Relaxed structures: MgSnO3

In MgSnO3, every Mg atom was replaced by Cu, Zn or Cd. Each began in the structure of MgSnO3, and the atoms and the lattice relaxed within its symmetry.

CuSnO3 (R-3), spin-polarized, unstable to distortion according to a learned potential, relaxed in r2SCAN (VASP):
{"group": "R-3", "cell": {"a": 5.298, "c": 13.952}, "sites": [["Cu", "6c", 0, 0, 0.3575], ["O", "18f", 0.0033, 0.7006, 0.7509], ["Sn", "6c", 0, 0, 0.1475]]}

ZnSnO3 (R-3), relaxed in LDA (CP2K):
{"group": "R-3", "cell": {"a": 5.26, "c": 13.838}, "sites": [["O", "18f", 0.008, 0.7029, 0.7511], ["Sn", "6c", 0, 0, 0.1483], ["Zn", "6c", 0, 0, 0.3657]]}

CdSnO3 (R-3), held on the lattice of MgSnO3, relaxed in r2SCAN (VASP):
{"group": "R-3", "cell": {"a": 5.266, "c": 14.09}, "sites": [["Cd", "6c", 0, 0, 0.3706], ["O", "18f", 0.0219, 0.631, 0.419], ["Sn", "6c", 0, 0, 0.1524]]}

CdSnO3 (R-3), held on the lattice of MgSnO3, relaxed in LDA (CP2K):
{"group": "R-3", "cell": {"a": 5.238, "c": 13.952}, "sites": [["Cd", "6c", 0, 0, 0.3725], ["O", "18f", 0.0226, 0.3927, 0.419], ["Sn", "6c", 0, 0, 0.1513]]}
